Relaxed structures: Hf3RuZn2

In Hf3RuZn2, every Zn atom was replaced by Ga or In. Each began in the structure of Hf3RuZn2, and the atoms and the lattice relaxed within its symmetry.

Hf3RuZn2 (P4/mmm), relaxed in LDA (VASP):
{"group": "P4/mmm", "cell": {"a": 3.205, "c": 9.65}, "sites": [["Hf", "1a", 0, 0, 0], ["Hf", "2g", 0, 0, 0.3374], ["Ru", "1d", 0.5, 0.5, 0.5], ["Zn", "2h", 0.5, 0.5, 0.1666]]}

Hf3RuZn2 (P4/mmm), relaxed in TM (VASP):
{"group": "P4/mmm", "cell": {"a": 3.239, "c": 9.747}, "sites": [["Hf", "1a", 0, 0, 0], ["Hf", "2g", 0, 0, 0.3365], ["Ru", "1d", 0.5, 0.5, 0.5], ["Zn", "2h", 0.5, 0.5, 0.1646]]}

Hf3RuZn2 (P4/mmm), relaxed in vdW-DF2 (SIESTA):
{"group": "P4/mmm", "cell": {"a": 3.347, "c": 9.922}, "sites": [["Hf", "1a", 0, 0, 0], ["Hf", "2g", 0, 0, 0.3374], ["Ru", "1d", 0.5, 0.5, 0.5], ["Zn", "2h", 0.5, 0.5, 0.1677]]}

Hf3RuGa2 (P4/mmm), unstable to distortion according to a learned potential, relaxed in PBEsol (our DFT code):
{"group": "P4/mmm", "cell": {"a": 3.397, "c": 9.033}, "sites": [["Ga", "2h", 0.5, 0.5, 0.1762], ["Hf", "1a", 0, 0, 0], ["Hf", "2g", 0, 0, 0.3382], ["Ru", "1d", 0.5, 0.5, 0.5]]}

Hf3RuGa2 (P4/mmm), unstable to distortion according to a learned potential, relaxed in LDA (VASP):
{"group": "P4/mmm", "cell": {"a": 3.369, "c": 8.914}, "sites": [["Ga", "2h", 0.5, 0.5, 0.1762], ["Hf", "1a", 0, 0, 0], ["Hf", "2g", 0, 0, 0.3378], ["Ru", "1d", 0.5, 0.5, 0.5]]}

Hf3RuIn2 (P4/mmm), relaxed in PBEsol (our DFT code):
{"group": "P4/mmm", "cell": {"a": 3.1, "c": 12.258}, "sites": [["Hf", "1a", 0, 0, 0], ["Hf", "2g", 0, 0, 0.3646], ["In", "2h", 0.5, 0.5, 0.1778], ["Ru", "1d", 0.5, 0.5, 0.5]]}

Hf3RuIn2 (P4/mmm), relaxed in LDA (VASP):
{"group": "P4/mmm", "cell": {"a": 3.07, "c": 12.133}, "sites": [["Hf", "1a", 0, 0, 0], ["Hf", "2g", 0, 0, 0.3644], ["In", "2h", 0.5, 0.5, 0.1776], ["Ru", "1d", 0.5, 0.5, 0.5]]}

Hf3RuIn2 (P4/mmm), relaxed in LAK (VASP):
{"group": "P4/mmm", "cell": {"a": 3.161, "c": 12.615}, "sites": [["Hf", "1a", 0, 0, 0], ["Hf", "2g", 0, 0, 0.366], ["In", "2h", 0.5, 0.5, 0.1784], ["Ru", "1d", 0.5, 0.5, 0.5]]}

Hf3RuIn2 (P4/mmm), relaxed in TM (VASP):
{"group": "P4/mmm", "cell": {"a": 3.105, "c": 12.25}, "sites": [["Hf", "1a", 0, 0, 0], ["Hf", "2g", 0, 0, 0.3642], ["In", "2h", 0.5, 0.5, 0.1779], ["Ru", "1d", 0.5, 0.5, 0.5]]}

Hf3RuIn2 (P4/mmm), relaxed in vdW-DF2 (SIESTA):
{"group": "P4/mmm", "cell": {"a": 3.209, "c": 12.753}, "sites": [["Hf", "1a", 0, 0, 0], ["Hf", "2g", 0, 0, 0.3664], ["In", "2h", 0.5, 0.5, 0.1785], ["Ru", "1d", 0.5, 0.5, 0.5]]}
